Relaxed structures: MnCo2Al4

In MnCo2Al4, every Al atom was replaced by Zn or Sn. Each began in the structure of MnCo2Al4, and the atoms and the lattice relaxed within its symmetry.

MnCo2Al4 (R-3m), spin-polarized, not the ground state, relaxed in r2SCAN+rVV10:
{"group": "R-3m", "cell": {"a": 4.063, "c": 19.333}, "sites": [["Al", "6c", 0, 0, 0.1325], ["Al", "6c", 0, 0, 0.3896], ["Co", "6c", 0, 0, 0.2584], ["Mn", "3a", 0, 0, 0]]}

MnCo2Sn4 (R-3m), relaxed in PBEsol:
{"group": "R-3m", "cell": {"a": 4.391, "c": 20.911}, "sites": [["Co", "6c", 0, 0, 0.252], ["Mn", "3a", 0, 0, 0], ["Sn", "6c", 0, 0, 0.1279], ["Sn", "6c", 0, 0, 0.3772]]}

MnCo2Sn4 (R-3m), relaxed in r2SCAN+rVV10:
{"group": "R-3m", "cell": {"a": 4.39, "c": 20.898}, "sites": [["Co", "6c", 0, 0, 0.2522], ["Mn", "3a", 0, 0, 0], ["Sn", "6c", 0, 0, 0.1279], ["Sn", "6c", 0, 0, 0.3773]]}

MnCo2Sn4 (R-3m), relaxed in HSE06:
{"group": "R-3m", "cell": {"a": 4.404, "c": 20.715}, "sites": [["Co", "6c", 0, 0, 0.2529], ["Mn", "3a", 0, 0, 0], ["Sn", "6c", 0, 0, 0.1277], ["Sn", "6c", 0, 0, 0.3778]]}

MnCo2Zn4 (R-3m), held on the lattice of MnCo2Al4, spin-polarized, relaxed in r2SCAN (doubtful: the cells may differ in a second way, such as a distortion that only some of them made, so their differences needn't come from the stated change):
{"group": "R-3m", "cell": {"a": 4.071, "c": 19.376}, "sites": [["Co", "6c", 0, 0, 0.28], ["Mn", "3a", 0, 0, 0], ["Zn", "6c", 0, 0, 0.1392], ["Zn", "6c", 0, 0, 0.4109]]}

MnCo2Zn4 (R-3m), held on the lattice of MnCo2Al4, spin-polarized, relaxed in PBEsol (doubtful: the cells may differ in a second way, such as a distortion that only some of them made, so their differences needn't come from the stated change):
{"group": "R-3m", "cell": {"a": 4.052, "c": 19.27}, "sites": [["Co", "6c", 0, 0, 0.282], ["Mn", "3a", 0, 0, 0], ["Zn", "6c", 0, 0, 0.1371], ["Zn", "6c", 0, 0, 0.4114]]}
